Relaxed structures: HfIn2

Films of HfIn2 with (001) faces were cut to different thicknesses. Each has the bulk's composition, and bare surfaces. The in-plane lattice was held at the bulk's, and all atoms relaxed.

HfIn2 (I41/amd), relaxed in PBEsol:
{"group": "I4_1/amd", "origin": 2, "cell": {"a": 4.356, "c": 26.869}, "sites": [["Hf", "8e", 0, 0.25, 0.2965], ["In", "8e", 0, 0.25, 0.1244], ["In", "8e", 0, 0.25, 0.7875]]}

The (001) surface of HfIn2 (I41/amd), 6.7 Å film, relaxed in r2SCAN:
6
Lattice="4.3897 0 0 0 4.3897 0 0 0 17.6983" pbc="T T F"
In 2.195 0 6.301
Hf 0 2.195 6.801
In 0 0 8.849
In 2.195 2.195 8.849
Hf 0 2.195 10.897
In 2.195 0 11.397

The (001) surface of HfIn2 (I41/amd), 6.7 Å film, relaxed in PBEsol:
6
Lattice="4.3556 0 0 0 4.3556 0 0 0 17.6983" pbc="T T F"
In 2.178 0 6.324
Hf 0 2.178 6.819
In 0 0 8.849
In 2.178 2.178 8.849
Hf 0 2.178 10.879
In 2.178 0 11.374

The (001) surface of HfIn2 (I41/amd), 13.4 Å film, relaxed in r2SCAN:
12
Lattice="4.3897 0 0 0 4.3897 0 0 0 24.4121" pbc="T T F"
In 2.195 0 6.259
Hf 0 2.195 6.796
In 0 0 8.824
In 2.195 2.195 8.805
Hf 0 2.195 10.984
In 2.195 0 11.172
In 0 0 13.241
Hf 2.195 2.195 13.428
In 2.195 0 15.589
In 0 2.195 15.607
Hf 2.195 2.195 17.617
In 0 0 18.153

The (001) surface of HfIn2 (I41/amd), 13.4 Å film, relaxed in PBEsol:
12
Lattice="4.3556 0 0 0 4.3556 0 0 0 24.4121" pbc="T T F"
In 2.178 0 6.305
Hf 0 2.178 6.835
In 2.178 2.178 8.829
In 0 0 8.85
Hf 0 2.178 10.996
In 2.178 0 11.175
In 0 0 13.237
Hf 2.178 2.178 13.416
In 2.178 0 15.562
In 0 2.178 15.583
Hf 2.178 2.178 17.577
In 0 0 18.107

The (001) surface of HfIn2 (I41/amd), 20.1 Å film, relaxed in r2SCAN:
18
Lattice="4.3897 0 0 0 4.3897 0 0 0 31.126" pbc="T T F"
In 2.195 0 6.237
Hf 0 2.195 6.775
In 0 0 8.799
In 2.195 2.195 8.777
Hf 0 2.195 10.955
In 2.195 0 11.146
In 0 0 13.19
Hf 2.195 2.195 13.441
In 2.195 0 15.546
In 0 2.195 15.58
Hf 2.195 2.195 17.685
In 0 0 17.936
In 0 2.195 19.98
Hf 2.195 0 20.171
In 0 0 22.327
In 2.195 2.195 22.349
Hf 2.195 0 24.351
In 0 2.195 24.889

The (001) surface of HfIn2 (I41/amd), 20.1 Å film, relaxed in PBEsol:
18
Lattice="4.3556 0 0 0 4.3556 0 0 0 31.126" pbc="T T F"
In 2.178 0 6.309
Hf 0 2.178 6.838
In 0 0 8.849
In 2.178 2.178 8.826
Hf 0 2.178 10.993
In 2.178 0 11.174
In 0 0 13.213
Hf 2.178 2.178 13.451
In 2.178 0 15.545
In 0 2.178 15.581
Hf 2.178 2.178 17.675
In 0 0 17.913
In 0 2.178 19.952
Hf 2.178 0 20.133
In 0 0 22.277
In 2.178 2.178 22.3
Hf 2.178 0 24.288
In 0 2.178 24.817
